Relaxed structures: CdHg3Se2Te2

One point defect at a time was put into CdHg3Se2Te2: Cd vacancy; Hg vacancy (next to 4 Se); Hg vacancy (next to 1 Se and 3 Te). The perfect cell has 32 atoms. Its lattice was held, and the atoms relaxed.

A neutral Cd vacancy in CdHg3Se2Te2 (R3m), 32-atom cell, relaxed in r2SCAN:
{"group": "R3m", "cell": {"a": 9.014, "c": 44.085}, "sites": [["Cd", "9b", 0.1742, 0.3483, 0.0751], ["Hg", "3a", 0, 0, 0.002], ["Hg", "3a", 0, 0, 0.2538], ["Hg", "3a", 0, 0, 0.4976], ["Hg", "9b", 0.0038, 0.5019, 0.2568], ["Hg", "9b", 0.007, 0.5035, 0.0042], ["Hg", "9b", 0.0215, 0.5107, 0.4992], ["Se", "3a", 0, 0, 0.0624], ["Se", "3a", 0, 0, 0.3138], ["Se", "9b", 0.0014, 0.5007, 0.3161], ["Se", "9b", 0.1722, 0.3444, 0.3965], ["Te", "3a", 0, 0, 0.5628], ["Te", "3a", 0, 0, 0.8017], ["Te", "9b", 0.0045, 0.5023, 0.5632], ["Te", "9b", 0.0052, 0.5026, 0.8092]]}

A neutral Cd vacancy in CdHg3Se2Te2 (R3m), 32-atom cell, relaxed in PBEsol:
{"group": "R3m", "cell": {"a": 8.934, "c": 43.695}, "sites": [["Cd", "9b", 0.1748, 0.3495, 0.0755], ["Hg", "3a", 0, 0, 0.0024], ["Hg", "3a", 0, 0, 0.254], ["Hg", "3a", 0, 0, 0.4985], ["Hg", "9b", 0.0017, 0.5008, 0.2566], ["Hg", "9b", 0.0056, 0.5028, 0.0041], ["Hg", "9b", 0.0218, 0.5109, 0.4987], ["Se", "3a", 0, 0, 0.063], ["Se", "3a", 0, 0, 0.3142], ["Se", "9b", 0.001, 0.5005, 0.3161], ["Se", "9b", 0.1734, 0.3468, 0.3968], ["Te", "3a", 0, 0, 0.5632], ["Te", "3a", 0, 0, 0.8005], ["Te", "9b", 0.0042, 0.5021, 0.5629], ["Te", "9b", 0.0043, 0.5021, 0.8091]]}

A neutral Hg vacancy (next to 4 Se) in CdHg3Se2Te2 (R3m), 32-atom cell, relaxed in r2SCAN:
{"group": "R3m", "cell": {"a": 9.014, "c": 44.085}, "sites": [["Cd", "3a", 0, 0, 0.7431], ["Cd", "9b", 0.0121, 0.5061, 0.7415], ["Hg", "3a", 0, 0, 0.2593], ["Hg", "3a", 0, 0, 0.4993], ["Hg", "9b", 0.0049, 0.5025, 0.2587], ["Hg", "9b", 0.1675, 0.335, 0.8345], ["Hg", "9b", 0.1793, 0.3587, 0.331], ["Se", "3a", 0, 0, 0.0563], ["Se", "3a", 0, 0, 0.3179], ["Se", "9b", 0.0005, 0.5003, 0.0607], ["Se", "9b", 0.1749, 0.3497, 0.6504], ["Te", "3a", 0, 0, 0.5636], ["Te", "3a", 0, 0, 0.8097], ["Te", "9b", 0.0017, 0.5008, 0.8086], ["Te", "9b", 0.1669, 0.3337, 0.8982]]}

A neutral Hg vacancy (next to 4 Se) in CdHg3Se2Te2 (R3m), 32-atom cell, relaxed in PBEsol:
{"group": "R3m", "cell": {"a": 8.934, "c": 43.695}, "sites": [["Cd", "3a", 0, 0, 0.7432], ["Cd", "9b", 0.0136, 0.5068, 0.7419], ["Hg", "3a", 0, 0, 0.2587], ["Hg", "3a", 0, 0, 0.4995], ["Hg", "9b", 0.0046, 0.5023, 0.2586], ["Hg", "9b", 0.1674, 0.3348, 0.8344], ["Hg", "9b", 0.1783, 0.3567, 0.3312], ["Se", "3a", 0, 0, 0.0551], ["Se", "3a", 0, 0, 0.3177], ["Se", "9b", 0.001, 0.5005, 0.0608], ["Se", "9b", 0.1752, 0.3504, 0.6506], ["Te", "3a", 0, 0, 0.5637], ["Te", "3a", 0, 0, 0.8096], ["Te", "9b", 0.0001, 0.5, 0.5648], ["Te", "9b", 0.0017, 0.5008, 0.8086]]}

A neutral Hg vacancy (next to 1 Se and 3 Te) in CdHg3Se2Te2 (R3m), 32-atom cell, relaxed in r2SCAN:
{"group": "R3m", "cell": {"a": 9.014, "c": 44.085}, "sites": [["Cd", "3a", 0, 0, 0.2442], ["Cd", "9b", 0.0012, 0.5006, 0.2445], ["Hg", "3a", 0, 0, 0.0014], ["Hg", "3a", 0, 0, 0.4974], ["Hg", "9b", 0.003, 0.5015, 0.0047], ["Hg", "9b", 0.02, 0.51, 0.4983], ["Hg", "9b", 0.1762, 0.3524, 0.0862], ["Se", "3a", 0, 0, 0.5602], ["Se", "3a", 0, 0, 0.8085], ["Se", "9b", 0.0002, 0.5001, 0.5605], ["Se", "9b", 0.0026, 0.5013, 0.8145], ["Te", "3a", 0, 0, 0.065], ["Te", "3a", 0, 0, 0.3109], ["Te", "9b", 0.0032, 0.5016, 0.3101], ["Te", "9b", 0.1839, 0.3678, 0.4004]]}

A neutral Hg vacancy (next to 1 Se and 3 Te) in CdHg3Se2Te2 (R3m), 32-atom cell, relaxed in PBEsol:
{"group": "R3m", "cell": {"a": 8.934, "c": 43.695}, "sites": [["Cd", "3a", 0, 0, 0.2448], ["Cd", "9b", 0.0008, 0.5004, 0.2446], ["Hg", "3a", 0, 0, 0.0012], ["Hg", "3a", 0, 0, 0.4976], ["Hg", "9b", 0.0016, 0.5008, 0.0048], ["Hg", "9b", 0.0191, 0.5096, 0.4981], ["Hg", "9b", 0.1759, 0.3519, 0.086], ["Se", "3a", 0, 0, 0.5602], ["Se", "3a", 0, 0, 0.8078], ["Se", "9b", 0.0001, 0.5, 0.5604], ["Se", "9b", 0.0025, 0.5012, 0.8143], ["Te", "3a", 0, 0, 0.0648], ["Te", "3a", 0, 0, 0.3115], ["Te", "9b", 0.0035, 0.5018, 0.3102], ["Te", "9b", 0.1862, 0.3724, 0.4008]]}
